Relaxed structures: Re3B

In Re3B, every Re atom was replaced by Fe or Mo. Each began in the structure of Re3B, and the atoms and the lattice relaxed within its symmetry.

Mo3B (Cmcm), relaxed in PBEsol (VASP):
{"group": "Cmcm", "cell": {"a": 3.118, "b": 9.132, "c": 7.272}, "sites": [["B", "4c", 0, 0.2552, 0.25], ["Mo", "4c", 0, 0.4412, 0.75], ["Mo", "8f", 0, 0.1445, 0.5566]]}

Fe3B (Cmcm), held on the lattice of Re3B, spin-polarized, relaxed in PBEsol (VASP):
{"group": "Cmcm", "cell": {"a": 2.882, "b": 9.339, "c": 7.278}, "sites": [["B", "4c", 0, 0.2488, 0.25], ["Fe", "4c", 0, 0.4313, 0.75], ["Fe", "8f", 0, 0.1533, 0.559]]}
